Relaxed structures: Sc5InN6

Films of Sc5InN6 with (100) faces were cut to different thicknesses. Each has the bulk's composition, and bare surfaces. Indices refer to the conventional cell of the ordered crystal (C2/m). On the cubic axes of the simpler crystal in which Sc and In aren't told apart, (100) is of the type {110}. The in-plane lattice was held at the bulk's, and all atoms relaxed.

Sc5InN6 (C2/m), relaxed in PBE (VASP):
{"group": "C2/m", "cell": {"a": 10.651, "b": 3.224, "c": 9.113, "beta": 115.31}, "sites": [["In", "2d", 0, 0.5, 0.5], ["N", "4i", 0.001, 0.5, 0.7578], ["N", "4i", 0.1679, 0, 0.0835], ["N", "4i", 0.175, 0, 0.588], ["Sc", "2b", 0, 0.5, 0], ["Sc", "4i", 0.1668, 0, 0.3316], ["Sc", "4i", 0.1671, 0, 0.8353]]}

The (100) surface of Sc5InN6 (C2/m), 4.8 Å film, relaxed in PBE (VASP):
12
Lattice="9.1129 0 0 0 3.2242 0 0 0 16.3704" pbc="T T F"
N 2.272 1.612 6.639
N 6.826 1.612 6.564
Sc 0.052 1.612 6.691
Sc 4.51 1.612 6.692
N 0.102 0 8.184
Sc 2.276 0 8.185
N 4.451 0 8.186
In 6.833 0 8.185
Sc 0.043 1.612 9.678
N 2.281 1.612 9.731
Sc 4.501 1.612 9.68
N 6.839 1.612 9.807

The (100) surface of Sc5InN6 (C2/m), 9.6 Å film, relaxed in PBE (VASP):
24
Lattice="9.1129 0 0 0 3.2242 0 0 0 21.1849" pbc="T T F"
N 6.825 1.612 6.53
Sc 0.019 1.612 6.738
N 2.265 1.612 6.715
Sc 4.541 1.612 6.731
In 6.832 0 8.024
N 0.072 0 8.099
Sc 2.275 0 8.08
N 4.475 0 8.088
Sc 0.015 1.612 9.875
N 2.276 1.612 9.893
Sc 4.537 1.612 9.861
N 6.831 1.612 9.897
Sc 2.292 0 11.324
N 4.553 0 11.292
Sc 6.814 0 11.31
N 9.111 0 11.288
N 2.354 1.612 13.097
Sc 4.554 1.612 13.105
N 6.757 1.612 13.086
In 9.11 1.612 13.161
Sc 6.81 0 14.447
Sc 2.288 0 14.454
N 4.564 0 14.47
N 0.003 0 14.655

The (100) surface of Sc5InN6 (C2/m), 14.4 Å film, relaxed in PBE (VASP):
36
Lattice="9.1129 0 0 0 3.2242 0 0 0 25.9994" pbc="T T F"
N 6.83 1.612 6.53
Sc 0.019 1.612 6.723
N 2.281 1.612 6.704
Sc 4.531 1.612 6.73
In 6.83 0 8.038
N 0.078 0 8.097
Sc 2.277 0 8.093
N 4.473 0 8.112
Sc 0.011 1.612 9.834
Sc 4.537 1.612 9.838
N 2.282 1.612 9.863
N 6.824 1.612 9.865
N 9.111 0 11.289
Sc 2.287 0 11.371
N 4.55 0 11.364
Sc 6.817 0 11.368
N 2.336 1.612 13.012
Sc 4.553 1.612 13
N 6.769 1.612 12.988
In 9.109 1.612 13
Sc 2.288 0 14.631
N 4.555 0 14.636
Sc 6.819 0 14.629
N 9.107 0 14.71
N 2.281 1.612 16.134
N 6.823 1.612 16.136
Sc 4.568 1.612 16.162
Sc 9.094 1.612 16.166
N 4.632 0 17.888
Sc 6.828 0 17.907
N 9.027 0 17.903
In 2.275 0 17.961
Sc 4.575 1.612 19.27
N 6.825 1.612 19.296
Sc 9.087 1.612 19.276
N 2.275 1.612 19.47
